AgCu (Pmma)

This crystal was modelled from AgAl (Pmma) by replacing Al by Cu.

Our DFT code relaxed the cell in PBEsol, with our DFT code's soft PAW datasets, plane waves to 420 eV, Gaussian smearing of 0.1 eV. A copy was also relaxed with the machine-learned potential PET-OMAD-S.

Computing times, on virtual CPUs of a shared AMD EPYC server
Method | k-points | One run
PBEsol (our DFT code) | 9×14×9 | 29 s on 1 CPU
SCAN (GPAW) | 9×14×9 | not given
HSE06 (our DFT code) | 7×11×7 | 37 s on 4 CPUs
HSEsol+SOC (our DFT code) | 7×11×7 | 4.9 min on 12 CPUs
PET-OMAD-S | n/a | under 1 s on 1 CPU
One run is the wall time to compute the 4-atom cell from scratch, at fixed geometry with those k-points, plus any analysis of its bands, orbitals and charges, which differs between methods.

The plasma energy is the unscreened one, from the bands' slopes on the Fermi surface, which was sampled on a fine grid of its own, and not on the k-mesh. It is not the plasmon's energy, which is shifted by transitions between bands. Among metals that have been measured, Drude fits to optical data mostly come within 10% of such values for simple and noble metals. They are up to about 40% lower for transition metals and their compounds, and lower still for strongly correlated ones. The mean over directions is a root mean square. The resistivity is only the part that phonons cause in a perfect, ordered crystal, by the Boltzmann equation with harmonic phonons and no thermal expansion. In tests, half of 74 compounds measured 1.1 to 2 times r2SCAN's value, or 1.2 to 2.1 times PBEsol's, in part from their defects. A quarter measured more, carbides often several times as much, and a few about a third less than was computed. The mean over directions is the inverse of the mean conductivity, and is near a polycrystal's value.

The crystal is orthorhombic (Pmma). Its primitive cell in JSON:
{"lattice_angstrom": [[4.413, 0.0, 0.0], [0.0, 2.7817, 0.0], [0.0, 0.0, 4.5822]], "species": ["Cu", "Cu", "Ag", "Ag"], "fractional": [[0.25, 0.5, 0.6744], [0.75, 0.5, 0.3256], [0.25, 0.0, 0.1865], [0.75, 0.0, 0.8135]]}

Property | PBEsol | PET-OMAD-S
Formation energy (eV/atom) | 0.105 | 0.100
Volume per atom (Å³) | 14.06 | 14.03
Resistivity from phonons at 300 K (mean over directions), in μΩ cm | 2.84 | n/a
Drude plasma energy (mean over directions), in eV | 8.63 | n/a

It has no band gap in PBEsol. It has none in HSE06 or HSEsol+SOC either.

A sample of this composition has been made, with a cell that fits Fm-3m (Klement, 1962).

At 0 K, PBEsol finds no imaginary vibration in a supercell of 180 atoms. In PBEsol it is unstable against its elements.